Relaxed structures: In3BiAlSb3

In In3BiAlSb3, one Al atom in 4 was replaced by Zn or Ge. All runs used one cell of 32 atoms, in which the atoms and the lattice relaxed.

In3BiAlSb3 (R3m), relaxed in PBE (VASP):
{"group": "R3m", "cell": {"a": 4.656, "c": 45.667}, "sites": [["Al", "3a", 0, 0, 0.7506], ["Bi", "3a", 0, 0, 0.9389], ["In", "3a", 0, 0, 0.0034], ["In", "3a", 0, 0, 0.2483], ["In", "3a", 0, 0, 0.4975], ["Sb", "3a", 0, 0, 0.1856], ["Sb", "3a", 0, 0, 0.4343], ["Sb", "3a", 0, 0, 0.6914]]}

Zn substituting for Al in In3BiAlSb3 (R3m), 1 in 4, relaxed in PBE (VASP):
{"group": "R3m", "cell": {"a": 9.267, "c": 45.867}, "sites": [["Al", "9b", 0.0049, 0.5025, 0.2515], ["Bi", "3a", 0, 0, 0.4397], ["Bi", "9b", 0.1668, 0.3336, 0.7728], ["In", "3a", 0, 0, 0.5044], ["In", "3a", 0, 0, 0.7476], ["In", "3a", 0, 0, 0.9966], ["In", "9b", 0.1669, 0.3337, 0.0805], ["In", "9b", 0.1678, 0.3356, 0.3293], ["In", "9b", 0.1688, 0.3376, 0.8373], ["Sb", "3a", 0, 0, 0.1932], ["Sb", "3a", 0, 0, 0.6858], ["Sb", "3a", 0, 0, 0.934], ["Sb", "9b", 0.0035, 0.5018, 0.9338], ["Sb", "9b", 0.1673, 0.3346, 0.0184], ["Sb", "9b", 0.1674, 0.3349, 0.5254], ["Zn", "3a", 0, 0, 0.2517]]}

Ge substituting for Al in In3BiAlSb3 (R3m), 1 in 4, spin-polarized, relaxed in PBE (VASP):
{"group": "R3m", "cell": {"a": 9.348, "c": 45.605}, "sites": [["Al", "9b", 0.1672, 0.3344, 0.5836], ["Bi", "3a", 0, 0, 0.4384], ["Bi", "9b", 0.167, 0.334, 0.7722], ["Ge", "3a", 0, 0, 0.2514], ["In", "3a", 0, 0, 0.5029], ["In", "3a", 0, 0, 0.7488], ["In", "3a", 0, 0, 0.9975], ["In", "9b", 0.0005, 0.5003, 0.7484], ["In", "9b", 0.0009, 0.5005, 0.5035], ["In", "9b", 0.1668, 0.3335, 0.3311], ["Sb", "3a", 0, 0, 0.1915], ["Sb", "3a", 0, 0, 0.6857], ["Sb", "3a", 0, 0, 0.9342], ["Sb", "9b", 0.0002, 0.5001, 0.6855], ["Sb", "9b", 0.0009, 0.5004, 0.1912], ["Sb", "9b", 0.1701, 0.3402, 0.2678]]}
